Relaxed structures: Li2O

Biaxial strain was applied to Li2O in the (001) plane. Positive strain is tensile. The atoms and the rest of the lattice relaxed, so that the only stress is the imposed one.

Li2O (Fm-3m), -2% biaxial strain in the (001) plane, relaxed in LDA (VASP):
{"group": "I4/mmm", "cell": {"a": 3.121, "c": 4.526}, "sites": [["Li", "4d", 0, 0.5, 0.25], ["O", "2a", 0, 0, 0]]}

Li2O (Fm-3m), -2% biaxial strain in the (001) plane, relaxed in PBE (SIESTA):
{"group": "I4/mmm", "cell": {"a": 3.246, "c": 4.696}, "sites": [["Li", "4d", 0, 0.5, 0.25], ["O", "2a", 0, 0, 0]]}

Li2O (Fm-3m), -1% biaxial strain in the (001) plane, relaxed in LDA (VASP):
{"group": "I4/mmm", "cell": {"a": 3.153, "c": 4.514}, "sites": [["Li", "4d", 0, 0.5, 0.25], ["O", "2a", 0, 0, 0]]}

Li2O (Fm-3m), -1% biaxial strain in the (001) plane, relaxed in PBE (SIESTA):
{"group": "I4/mmm", "cell": {"a": 3.279, "c": 4.69}, "sites": [["Li", "4d", 0, 0.5, 0.25], ["O", "2a", 0, 0, 0]]}

Li2O (Fm-3m), +1% biaxial strain in the (001) plane, relaxed in PBEsol (Quantum ESPRESSO):
{"group": "I4/mmm", "cell": {"a": 3.273, "c": 4.573}, "sites": [["Li", "4d", 0, 0.5, 0.25], ["O", "2a", 0, 0, 0]]}

Li2O (Fm-3m), +1% biaxial strain in the (001) plane, relaxed in LDA (VASP):
{"group": "I4/mmm", "cell": {"a": 3.216, "c": 4.493}, "sites": [["Li", "4d", 0, 0.5, 0.25], ["O", "2a", 0, 0, 0]]}

Li2O (Fm-3m), +1% biaxial strain in the (001) plane, relaxed in PBE (SIESTA):
{"group": "I4/mmm", "cell": {"a": 3.345, "c": 4.677}, "sites": [["Li", "4d", 0, 0.5, 0.25], ["O", "2a", 0, 0, 0]]}

Li2O (Fm-3m), +2% biaxial strain in the (001) plane, relaxed in PBEsol (Quantum ESPRESSO):
{"group": "I4/mmm", "cell": {"a": 3.305, "c": 4.564}, "sites": [["Li", "4d", 0, 0.5, 0.25], ["O", "2a", 0, 0, 0]]}

Li2O (Fm-3m), +2% biaxial strain in the (001) plane, relaxed in LDA (VASP):
{"group": "I4/mmm", "cell": {"a": 3.248, "c": 4.484}, "sites": [["Li", "4d", 0, 0.5, 0.25], ["O", "2a", 0, 0, 0]]}

Li2O (Fm-3m), +2% biaxial strain in the (001) plane, relaxed in PBE (SIESTA):
{"group": "I4/mmm", "cell": {"a": 3.378, "c": 4.668}, "sites": [["Li", "4d", 0, 0.5, 0.25], ["O", "2a", 0, 0, 0]]}

Li2O (Fm-3m), +2% biaxial strain in the (001) plane, other dimensions held, relaxed in PBEsol (Quantum ESPRESSO):
{"group": "I4/mmm", "cell": {"a": 3.305, "c": 4.582}, "sites": [["Li", "4d", 0, 0.5, 0.25], ["O", "2a", 0, 0, 0]]}

Li2O (Fm-3m), +2% biaxial strain in the (001) plane, other dimensions held, relaxed in LDA (VASP):
{"group": "I4/mmm", "cell": {"a": 3.248, "c": 4.503}, "sites": [["Li", "4d", 0, 0.5, 0.25], ["O", "2a", 0, 0, 0]]}

Li2O (Fm-3m), +2% biaxial strain in the (001) plane, other dimensions held, relaxed in PBE (SIESTA):
{"group": "I4/mmm", "cell": {"a": 3.378, "c": 4.684}, "sites": [["Li", "4d", 0, 0.5, 0.25], ["O", "2a", 0, 0, 0]]}
